Relaxed structures: Sn3Ge5

Biaxial strain was applied to Sn3Ge5 in the (110) plane. Positive strain is tensile. Indices refer to the conventional cell of the ordered crystal (P-4m2). On the cubic axes of the simpler crystal in which Ge and Sn aren't told apart, (110) is of the type {100}. The atoms and the rest of the lattice relaxed, so that the only stress is the imposed one.

Sn3Ge5 (P-4m2), relaxed in HSE06:
{"group": "P-4m2", "cell": {"a": 4.256, "c": 12.057}, "sites": [["Ge", "1b", 0.5, 0.5, 0], ["Ge", "2g", 0, 0.5, 0.113], ["Ge", "2g", 0, 0.5, 0.6288], ["Sn", "1c", 0.5, 0.5, 0.5], ["Sn", "2e", 0, 0, 0.2424]]}

Sn3Ge5 (P-4m2), relaxed in HISS:
{"group": "P-4m2", "cell": {"a": 4.222, "c": 11.965}, "sites": [["Ge", "1b", 0.5, 0.5, 0], ["Ge", "2g", 0, 0.5, 0.1131], ["Ge", "2g", 0, 0.5, 0.6288], ["Sn", "1c", 0.5, 0.5, 0.5], ["Sn", "2e", 0, 0, 0.2425]]}

Sn3Ge5 (P-4m2), -1.5% biaxial strain in the (110) plane, relaxed in r2SCAN:
{"group": "C222", "cell": {"a": 5.925, "b": 6.089, "c": 11.882}, "sites": [["Ge", "2b", 0, 0.5, 0], ["Ge", "4k", 0.25, 0.25, 0.3709], ["Ge", "4k", 0.25, 0.25, 0.8875], ["Sn", "2c", 0, 0.5, 0.5], ["Sn", "4i", 0, 0, 0.242]]}

Sn3Ge5 (P-4m2), -1.5% biaxial strain in the (110) plane, relaxed in PBEsol:
{"group": "C222", "cell": {"a": 5.915, "b": 6.085, "c": 11.856}, "sites": [["Ge", "2b", 0, 0.5, 0], ["Ge", "4k", 0.25, 0.25, 0.3709], ["Ge", "4k", 0.25, 0.25, 0.8878], ["Sn", "2c", 0, 0.5, 0.5], ["Sn", "4i", 0, 0, 0.2418]]}

Sn3Ge5 (P-4m2), -1.5% biaxial strain in the (110) plane, relaxed in HSE06:
{"group": "C222", "cell": {"a": 5.928, "b": 6.09, "c": 11.876}, "sites": [["Ge", "2b", 0, 0.5, 0], ["Ge", "4k", 0.25, 0.25, 0.3711], ["Ge", "4k", 0.25, 0.25, 0.8872], ["Sn", "2c", 0, 0.5, 0.5], ["Sn", "4i", 0, 0, 0.2422]]}

Sn3Ge5 (P-4m2), -1.5% biaxial strain in the (110) plane, relaxed in HISS:
{"group": "C222", "cell": {"a": 5.882, "b": 6.04, "c": 11.784}, "sites": [["Ge", "2b", 0, 0.5, 0], ["Ge", "4k", 0.25, 0.25, 0.3711], ["Ge", "4k", 0.25, 0.25, 0.8871], ["Sn", "2c", 0, 0.5, 0.5], ["Sn", "4i", 0, 0, 0.2423]]}

Sn3Ge5 (P-4m2), -0.75% biaxial strain in the (110) plane, relaxed in r2SCAN:
{"group": "C222", "cell": {"a": 5.97, "b": 6.052, "c": 11.973}, "sites": [["Ge", "2b", 0, 0.5, 0], ["Ge", "4k", 0.25, 0.25, 0.371], ["Ge", "4k", 0.25, 0.25, 0.8874], ["Sn", "2c", 0, 0.5, 0.5], ["Sn", "4i", 0, 0, 0.2421]]}

Sn3Ge5 (P-4m2), -0.75% biaxial strain in the (110) plane, relaxed in PBEsol:
{"group": "C222", "cell": {"a": 5.96, "b": 6.045, "c": 11.946}, "sites": [["Ge", "2b", 0, 0.5, 0], ["Ge", "4k", 0.25, 0.25, 0.3709], ["Ge", "4k", 0.25, 0.25, 0.8877], ["Sn", "2c", 0, 0.5, 0.5], ["Sn", "4i", 0, 0, 0.2419]]}

Sn3Ge5 (P-4m2), -0.75% biaxial strain in the (110) plane, relaxed in HSE06:
{"group": "C222", "cell": {"a": 5.973, "b": 6.055, "c": 11.967}, "sites": [["Ge", "2b", 0, 0.5, 0], ["Ge", "4k", 0.25, 0.25, 0.3711], ["Ge", "4k", 0.25, 0.25, 0.8871], ["Sn", "2c", 0, 0.5, 0.5], ["Sn", "4i", 0, 0, 0.2423]]}

Sn3Ge5 (P-4m2), -0.75% biaxial strain in the (110) plane, relaxed in HISS:
{"group": "C222", "cell": {"a": 5.927, "b": 6.006, "c": 11.874}, "sites": [["Ge", "2b", 0, 0.5, 0], ["Ge", "4k", 0.25, 0.25, 0.3712], ["Ge", "4k", 0.25, 0.25, 0.887], ["Sn", "2c", 0, 0.5, 0.5], ["Sn", "4i", 0, 0, 0.2424]]}

Sn3Ge5 (P-4m2), +0.75% biaxial strain in the (110) plane, relaxed in r2SCAN:
{"group": "C222", "cell": {"a": 5.978, "b": 6.06, "c": 12.154}, "sites": [["Ge", "2b", 0, 0.5, 0], ["Ge", "4k", 0.25, 0.25, 0.1128], ["Ge", "4k", 0.25, 0.25, 0.629], ["Sn", "2c", 0, 0.5, 0.5], ["Sn", "4i", 0, 0, 0.2422]]}

Sn3Ge5 (P-4m2), +0.75% biaxial strain in the (110) plane, relaxed in PBEsol:
{"group": "C222", "cell": {"a": 5.965, "b": 6.05, "c": 12.127}, "sites": [["Ge", "2b", 0, 0.5, 0], ["Ge", "4k", 0.25, 0.25, 0.1125], ["Ge", "4k", 0.25, 0.25, 0.629], ["Sn", "2c", 0, 0.5, 0.5], ["Sn", "4i", 0, 0, 0.2421]]}

Sn3Ge5 (P-4m2), +0.75% biaxial strain in the (110) plane, relaxed in HSE06:
{"group": "C222", "cell": {"a": 5.982, "b": 6.064, "c": 12.148}, "sites": [["Ge", "2b", 0, 0.5, 0], ["Ge", "4k", 0.25, 0.25, 0.1131], ["Ge", "4k", 0.25, 0.25, 0.6288], ["Sn", "2c", 0, 0.5, 0.5], ["Sn", "4i", 0, 0, 0.2425]]}

Sn3Ge5 (P-4m2), +0.75% biaxial strain in the (110) plane, relaxed in HISS:
{"group": "C222", "cell": {"a": 5.937, "b": 6.017, "c": 12.053}, "sites": [["Ge", "2b", 0, 0.5, 0], ["Ge", "4k", 0.25, 0.25, 0.1132], ["Ge", "4k", 0.25, 0.25, 0.6288], ["Sn", "2c", 0, 0.5, 0.5], ["Sn", "4i", 0, 0, 0.2425]]}

Sn3Ge5 (P-4m2), +1.5% biaxial strain in the (110) plane, relaxed in r2SCAN:
{"group": "C222", "cell": {"a": 5.941, "b": 6.106, "c": 12.244}, "sites": [["Ge", "2b", 0, 0.5, 0], ["Ge", "4k", 0.25, 0.25, 0.1129], ["Ge", "4k", 0.25, 0.25, 0.6289], ["Sn", "2c", 0, 0.5, 0.5], ["Sn", "4i", 0, 0, 0.2423]]}

Sn3Ge5 (P-4m2), +1.5% biaxial strain in the (110) plane, relaxed in PBEsol:
{"group": "C222", "cell": {"a": 5.925, "b": 6.095, "c": 12.217}, "sites": [["Ge", "2b", 0, 0.5, 0], ["Ge", "4k", 0.25, 0.25, 0.1126], ["Ge", "4k", 0.25, 0.25, 0.629], ["Sn", "2c", 0, 0.5, 0.5], ["Sn", "4i", 0, 0, 0.2421]]}

Sn3Ge5 (P-4m2), +1.5% biaxial strain in the (110) plane, relaxed in HSE06:
{"group": "C222", "cell": {"a": 5.946, "b": 6.109, "c": 12.238}, "sites": [["Ge", "2b", 0, 0.5, 0], ["Ge", "4k", 0.25, 0.25, 0.1132], ["Ge", "4k", 0.25, 0.25, 0.6288], ["Sn", "2c", 0, 0.5, 0.5], ["Sn", "4i", 0, 0, 0.2425]]}

Sn3Ge5 (P-4m2), +1.5% biaxial strain in the (110) plane, relaxed in HISS:
{"group": "C222", "cell": {"a": 5.903, "b": 6.062, "c": 12.143}, "sites": [["Ge", "2b", 0, 0.5, 0], ["Ge", "4k", 0.25, 0.25, 0.1133], ["Ge", "4k", 0.25, 0.25, 0.6288], ["Sn", "2c", 0, 0.5, 0.5], ["Sn", "4i", 0, 0, 0.2426]]}

Sn3Ge5 (P-4m2), +1.5% biaxial strain in the (110) plane, other dimensions held, relaxed in r2SCAN:
{"group": "C222", "cell": {"a": 6.015, "b": 6.106, "c": 12.244}, "sites": [["Ge", "2b", 0, 0.5, 0], ["Ge", "4k", 0.25, 0.25, 0.113], ["Ge", "4k", 0.25, 0.25, 0.6289], ["Sn", "2c", 0, 0.5, 0.5], ["Sn", "4i", 0, 0, 0.2423]]}

Sn3Ge5 (P-4m2), +1.5% biaxial strain in the (110) plane, other dimensions held, relaxed in PBEsol:
{"group": "C222", "cell": {"a": 6.005, "b": 6.095, "c": 12.217}, "sites": [["Ge", "2b", 0, 0.5, 0], ["Ge", "4k", 0.25, 0.25, 0.1127], ["Ge", "4k", 0.25, 0.25, 0.629], ["Sn", "2c", 0, 0.5, 0.5], ["Sn", "4i", 0, 0, 0.2422]]}

Sn3Ge5 (P-4m2), +1.5% biaxial strain in the (110) plane, other dimensions held, relaxed in HSE06:
{"group": "C222", "cell": {"a": 6.019, "b": 6.109, "c": 12.238}, "sites": [["Ge", "2b", 0, 0.5, 0], ["Ge", "4k", 0.25, 0.25, 0.1133], ["Ge", "4k", 0.25, 0.25, 0.6288], ["Sn", "2c", 0, 0.5, 0.5], ["Sn", "4i", 0, 0, 0.2426]]}

Sn3Ge5 (P-4m2), +1.5% biaxial strain in the (110) plane, other dimensions held, relaxed in HISS:
{"group": "C222", "cell": {"a": 5.972, "b": 6.062, "c": 12.143}, "sites": [["Ge", "2b", 0, 0.5, 0], ["Ge", "4k", 0.25, 0.25, 0.1134], ["Ge", "4k", 0.25, 0.25, 0.6287], ["Sn", "2c", 0, 0.5, 0.5], ["Sn", "4i", 0, 0, 0.2426]]}
